Relaxed structures: Y2CoAl

In Y2CoAl, one Al atom in 8 was replaced by Zn, Ge or Sn. All runs used one cell of 32 atoms, in which the atoms and the lattice relaxed.

Y2CoAl (P4/mmm), spin-polarized, relaxed in HSE06:
{"group": "P4/mmm", "cell": {"a": 3.509, "c": 7.23}, "sites": [["Al", "1d", 0.5, 0.5, 0.5], ["Co", "1c", 0.5, 0.5, 0], ["Y", "2g", 0, 0, 0.2312]]}

Zn substituting for Al in Y2CoAl (P4/mmm), 1 in 8, spin-polarized, relaxed in r2SCAN:
{"group": "I4/mmm", "cell": {"a": 9.862, "c": 14.292}, "sites": [["Al", "2b", 0, 0, 0.5], ["Al", "4c", 0, 0.5, 0], ["Al", "8h", 0.2476, 0.2476, 0.5], ["Co", "4d", 0, 0.5, 0.25], ["Co", "4e", 0, 0, 0.2509], ["Co", "8f", 0.25, 0.25, 0.25], ["Y", "16n", 0, 0.2482, 0.134], ["Y", "16n", 0, 0.2505, 0.3638], ["Zn", "2a", 0, 0, 0]]}

Zn substituting for Al in Y2CoAl (P4/mmm), 1 in 8, spin-polarized, relaxed in PBEsol:
{"group": "I4/mmm", "cell": {"a": 9.617, "c": 14.137}, "sites": [["Al", "2b", 0, 0, 0.5], ["Al", "4c", 0, 0.5, 0], ["Al", "8h", 0.2471, 0.2471, 0.5], ["Co", "4d", 0, 0.5, 0.25], ["Co", "4e", 0, 0, 0.2507], ["Co", "8f", 0.25, 0.25, 0.25], ["Y", "16n", 0, 0.248, 0.1356], ["Y", "16n", 0, 0.2506, 0.3614], ["Zn", "2a", 0, 0, 0]]}

Zn substituting for Al in Y2CoAl (P4/mmm), 1 in 8, spin-polarized, relaxed in HSE06:
{"group": "I4/mmm", "cell": {"a": 9.942, "c": 14.389}, "sites": [["Al", "2b", 0, 0, 0.5], ["Al", "4c", 0, 0.5, 0], ["Al", "8h", 0.2482, 0.2482, 0.5], ["Co", "4d", 0, 0.5, 0.25], ["Co", "4e", 0, 0, 0.2506], ["Co", "8f", 0.25, 0.25, 0.25], ["Y", "16n", 0, 0.2491, 0.1334], ["Y", "16n", 0, 0.2503, 0.3652], ["Zn", "2a", 0, 0, 0]]}

Ge substituting for Al in Y2CoAl (P4/mmm), 1 in 8, spin-polarized, relaxed in r2SCAN:
{"group": "I4/mmm", "cell": {"a": 9.84, "c": 14.34}, "sites": [["Al", "2b", 0, 0, 0.5], ["Al", "4c", 0, 0.5, 0], ["Al", "8h", 0.2421, 0.2421, 0.5], ["Co", "4d", 0, 0.5, 0.25], ["Co", "4e", 0, 0, 0.2518], ["Co", "8f", 0.25, 0.25, 0.25], ["Ge", "2a", 0, 0, 0], ["Y", "16n", 0, 0.2484, 0.1326], ["Y", "16n", 0, 0.2506, 0.3625]]}

Ge substituting for Al in Y2CoAl (P4/mmm), 1 in 8, spin-polarized, relaxed in PBEsol:
{"group": "I4/mmm", "cell": {"a": 9.587, "c": 14.23}, "sites": [["Al", "2b", 0, 0, 0.5], ["Al", "4c", 0, 0.5, 0], ["Al", "8h", 0.2425, 0.2425, 0.5], ["Co", "4d", 0, 0.5, 0.25], ["Co", "4e", 0, 0, 0.2517], ["Co", "8f", 0.25, 0.25, 0.25], ["Ge", "2a", 0, 0, 0], ["Y", "16n", 0, 0.2478, 0.1348], ["Y", "16n", 0, 0.2506, 0.3602]]}

Ge substituting for Al in Y2CoAl (P4/mmm), 1 in 8, spin-polarized, relaxed in HSE06:
{"group": "I4/mmm", "cell": {"a": 9.933, "c": 14.379}, "sites": [["Al", "2b", 0, 0, 0.5], ["Al", "4c", 0, 0.5, 0], ["Al", "8h", 0.2426, 0.2426, 0.5], ["Co", "4d", 0, 0.5, 0.25], ["Co", "4e", 0, 0, 0.2522], ["Co", "8f", 0.25, 0.25, 0.25], ["Ge", "2a", 0, 0, 0], ["Y", "16n", 0, 0.2488, 0.1318], ["Y", "16n", 0, 0.2508, 0.3641]]}

Sn substituting for Al in Y2CoAl (P4/mmm), 1 in 8, spin-polarized, relaxed in r2SCAN:
{"group": "I4/mmm", "cell": {"a": 9.852, "c": 14.488}, "sites": [["Al", "2b", 0, 0, 0.5], ["Al", "4c", 0, 0.5, 0], ["Al", "8h", 0.2462, 0.2462, 0.5], ["Co", "4d", 0, 0.5, 0.25], ["Co", "4e", 0, 0, 0.2515], ["Co", "8f", 0.25, 0.25, 0.25], ["Sn", "2a", 0, 0, 0], ["Y", "16n", 0, 0.2491, 0.3643], ["Y", "16n", 0, 0.2537, 0.137]]}

Sn substituting for Al in Y2CoAl (P4/mmm), 1 in 8, spin-polarized, relaxed in PBEsol:
{"group": "I4/mmm", "cell": {"a": 9.576, "c": 14.452}, "sites": [["Al", "2b", 0, 0, 0.5], ["Al", "4c", 0, 0.5, 0], ["Al", "8h", 0.2467, 0.2467, 0.5], ["Co", "4d", 0, 0.5, 0.25], ["Co", "4e", 0, 0, 0.2523], ["Co", "8f", 0.25, 0.25, 0.25], ["Sn", "2a", 0, 0, 0], ["Y", "16n", 0, 0.2494, 0.362], ["Y", "16n", 0, 0.2525, 0.1398]]}

Sn substituting for Al in Y2CoAl (P4/mmm), 1 in 8, spin-polarized, relaxed in HSE06:
{"group": "I4/mmm", "cell": {"a": 9.954, "c": 14.486}, "sites": [["Al", "2b", 0, 0, 0.5], ["Al", "4c", 0, 0.5, 0], ["Al", "8h", 0.2463, 0.2463, 0.5], ["Co", "4d", 0, 0.5, 0.25], ["Co", "4e", 0, 0, 0.2513], ["Co", "8f", 0.25, 0.25, 0.25], ["Sn", "2a", 0, 0, 0], ["Y", "16n", 0, 0.2495, 0.3656], ["Y", "16n", 0, 0.2537, 0.1357]]}
